Trigonal IrPb from first principles

IrPb was modelled from RhPb (P6/mmm) by replacing Rh by Ir, then relaxing it anew from the CuPt type structure.

Method
r2SCAN: meta-GGA DFT (VASP), gave the structure
PBEsol: plane-wave DFT (VASP), relaxed for itself
PET-OMAD-S: machine-learned potential, relaxed for itself

Computing times, on virtual CPUs of a shared Intel Xeon server
Method | k-points | One run
r2SCAN (VASP) | 15×15×15 | not given
r2SCAN (GPAW) | 15×15×15 | 2.8 min on 8 CPUs
PBEsol (VASP) | 15×15×15 | not given
PET-OMAD-S | n/a | under 1 s on 1 CPU
One run is the wall time to compute the 2-atom cell from scratch, at fixed geometry with those k-points, plus any analysis of its bands, orbitals and charges, which differs between methods.

The cell's proportions changed by 25% as it relaxed. A machine-learned potential finds that this structure, once disturbed, distorts and gains at least 292 meV per atom. The Fermi velocity is from interpolated bands, which at times puts it 10 to 20% too low. The density of states is a broadened average over interpolated bands, and can be 20% or more from the value at the Fermi level itself.

Structure
The crystal is trigonal (R-3m). Its primitive cell in JSON:
{"lattice_angstrom": [[-1.6593, 2.874, 0.0], [3.3186, 0.0, 0.0], [1.6593, -0.958, -4.1519]], "species": ["Ir", "Pb"], "fractional": [[0.0, 0.0, 0.0], [0.5, 0.5, 0.5]]}

Stability
At 0 K, PBEsol finds no imaginary vibration at the zone centre, though PET-OMAD-S finds it unstable, with imaginary vibration in a supercell of 64 atoms (down to 51i cm⁻¹). In r2SCAN another structure, of space group P6/mmm, lies 342 meV/atom lower.

Properties
Property | r2SCAN | PBEsol | PET-OMAD-S
Formation energy (eV/atom) | 0.584 | 0.621 | 0.605
Volume per atom (Å³) | 19.80 | 19.22 | 19.36
Bulk modulus (GPa) | n/a | n/a | 141
Density of states at E_F (states/eV per atom) | 0.63 | 0.78 | n/a
Highest phonon at Γ (cm⁻¹) | n/a | 150 | 155
Mean Fermi velocity (10⁵ m/s) | 5.7 | 5.0 | n/a

It has no band gap in r2SCAN, and the states at the Fermi level are mainly Ir d. Local-orbital PBEsol in the program CP2K disagrees on the formation energy, giving 0.870 eV/atom.